Relaxed structures: La3Ag5Zn6

One point defect at a time was put into La3Ag5Zn6: La vacancy (18-fold site); Ag-on-La antisite (17-fold site). The perfect cell has 28 atoms. Its lattice was held, and the atoms relaxed.

La3Ag5Zn6 (C2/m), relaxed in r2SCAN+D4:
{"group": "C2/m", "cell": {"a": 14.14, "b": 9.433, "c": 4.488, "beta": 108.51}, "sites": [["Ag", "2b", 0, 0.5, 0], ["Ag", "8j", 0.1645, 0.1498, 0.6651], ["La", "2a", 0, 0, 0], ["La", "4i", 0.2009, 0.5, 0.7007], ["Zn", "4h", 0, 0.3071, 0.5], ["Zn", "8j", 0.1278, 0.2889, 0.1283]]}

A neutral La vacancy (18-fold site) in La3Ag5Zn6 (C2/m), 28-atom cell, relaxed in r2SCAN:
{"group": "C2/m", "cell": {"a": 14.213, "b": 9.463, "c": 9.01, "beta": 108.48}, "sites": [["Ag", "2b", 0, 0.5, 0], ["Ag", "2d", 0, 0.5, 0.5], ["Ag", "8j", 0.171, 0.1516, 0.3396], ["Ag", "8j", 0.1728, 0.1525, 0.8333], ["La", "2c", 0, 0, 0.5], ["La", "4i", 0.1914, 0.5, 0.3413], ["La", "4i", 0.1986, 0.5, 0.8528], ["Zn", "8j", 0.0013, 0.2944, 0.7485], ["Zn", "8j", 0.1139, 0.2718, 0.0567], ["Zn", "8j", 0.1249, 0.2884, 0.5639]]}

A neutral La vacancy (18-fold site) in La3Ag5Zn6 (C2/m), 28-atom cell, relaxed in PBEsol:
{"group": "C2/m", "cell": {"a": 14.013, "b": 9.344, "c": 8.947, "beta": 108.63}, "sites": [["Ag", "2b", 0, 0.5, 0], ["Ag", "2d", 0, 0.5, 0.5], ["Ag", "8j", 0.1713, 0.151, 0.3398], ["Ag", "8j", 0.1751, 0.1527, 0.8342], ["La", "2c", 0, 0, 0.5], ["La", "4i", 0.1913, 0.5, 0.3415], ["La", "4i", 0.1986, 0.5, 0.8527], ["Zn", "8j", 0.0017, 0.2948, 0.7486], ["Zn", "8j", 0.1155, 0.2712, 0.0574], ["Zn", "8j", 0.1263, 0.2879, 0.5644]]}

A neutral La vacancy (18-fold site) in La3Ag5Zn6 (C2/m), 28-atom cell, relaxed in r2SCAN+D4:
{"group": "C2/m", "cell": {"a": 14.14, "b": 9.433, "c": 8.976, "beta": 108.51}, "sites": [["Ag", "2b", 0, 0.5, 0], ["Ag", "2d", 0, 0.5, 0.5], ["Ag", "8j", 0.171, 0.1511, 0.3394], ["Ag", "8j", 0.1732, 0.1523, 0.8336], ["La", "2c", 0, 0, 0.5], ["La", "4i", 0.1912, 0.5, 0.3409], ["La", "4i", 0.1984, 0.5, 0.853], ["Zn", "8j", 0.0013, 0.294, 0.7481], ["Zn", "8j", 0.113, 0.2703, 0.0562], ["Zn", "8j", 0.1249, 0.2881, 0.5638]]}

A neutral Ag-on-La antisite (17-fold site) in La3Ag5Zn6 (C2/m), 28-atom cell, relaxed in r2SCAN:
28
Lattice="-2.2525 -4.7314 -6.7398 -2.2525 4.7314 -6.7398 9.01 0 0" pbc="T T T"
La 4.528 0 -13.408
Ag -2.38 -1.412 -11.216
Ag -2.38 1.412 -11.216
Ag 2.433 -1.406 -11.091
Ag 2.433 1.406 -11.091
La -0.036 0 -9.455
Ag 4.65 0 -9.425
Zn -2.344 -2.034 -8.536
Zn -2.344 2.034 -8.536
Zn 2.352 -1.875 -8.407
Zn 2.352 1.875 -8.407
Ag 6.568 0 -6.919
Zn 4.493 -1.98 -6.757
Zn 4.493 1.98 -6.757
Zn -0.022 -1.832 -6.735
Zn -0.022 1.832 -6.735
Ag 2.194 0 -6.594
Zn 6.76 -1.862 -5.119
Zn 6.76 1.862 -5.119
Zn 2.275 -2.144 -4.934
Zn 2.275 2.144 -4.934
La 4.423 0 -4.079
La 0.069 0 -4.024
Ag 6.711 -1.469 -2.375
Ag 6.711 1.469 -2.375
Ag 2.285 -1.446 -2.194
Ag 2.285 1.446 -2.194
La 4.563 0 -0.081

A neutral Ag-on-La antisite (17-fold site) in La3Ag5Zn6 (C2/m), 28-atom cell, relaxed in PBEsol:
28
Lattice="-2.2377 -4.6721 -6.6393 -2.2377 4.6721 -6.6393 8.9472 0 0.0013" pbc="T T T"
La 4.484 0 -13.196
Ag -2.371 -1.388 -11.05
Ag -2.371 1.388 -11.05
Ag 2.405 -1.389 -10.953
Ag 2.405 1.389 -10.953
La -0.034 0 -9.331
Ag 4.57 0 -9.25
Zn -2.32 -2.01 -8.428
Zn -2.32 2.01 -8.428
Zn 2.33 -1.853 -8.311
Zn 2.33 1.853 -8.311
Ag 6.545 0 -6.816
Zn 4.455 -1.902 -6.668
Zn 4.455 1.902 -6.668
Zn -0.014 -1.781 -6.631
Zn -0.014 1.781 -6.631
Ag 2.197 0 -6.495
Zn 6.714 -1.837 -5.019
Zn 6.714 1.837 -5.019
Zn 2.254 -2.119 -4.84
Zn 2.254 2.119 -4.84
La 0.076 0 -3.953
La 4.392 0 -4
Ag 6.668 -1.435 -2.33
Ag 6.668 1.435 -2.33
Ag 2.272 -1.421 -2.154
Ag 2.272 1.421 -2.154
La 4.535 0 -0.072

A neutral Ag-on-La antisite (17-fold site) in La3Ag5Zn6 (C2/m), 28-atom cell, relaxed in r2SCAN+D4:
28
Lattice="-2.244 -4.7166 -6.7044 -2.244 4.7166 -6.7044 8.9762 0 0" pbc="T T T"
La 4.507 0 -13.338
Ag -2.377 -1.405 -11.151
Ag -2.377 1.405 -11.151
Ag 2.424 -1.402 -11.037
Ag 2.424 1.402 -11.037
La -0.033 0 -9.408
Ag 4.607 0 -9.344
Zn -2.331 -2.031 -8.488
Zn -2.331 2.031 -8.488
Zn 2.341 -1.875 -8.365
Zn 2.341 1.875 -8.365
Ag 6.549 0 -6.886
Zn 4.475 -1.965 -6.726
Zn -0.016 -1.824 -6.7
Zn -0.016 1.824 -6.7
Zn 4.475 1.965 -6.726
Ag 2.195 0 -6.564
Zn 6.734 -1.857 -5.096
Zn 6.734 1.857 -5.096
Zn 2.265 -2.138 -4.911
Zn 2.265 2.138 -4.911
La 4.408 0 -4.056
La 0.069 0 -4.005
Ag 6.689 -1.462 -2.365
Ag 6.689 1.462 -2.365
Ag 2.277 -1.439 -2.185
Ag 2.277 1.439 -2.185
La 4.546 0 -0.077
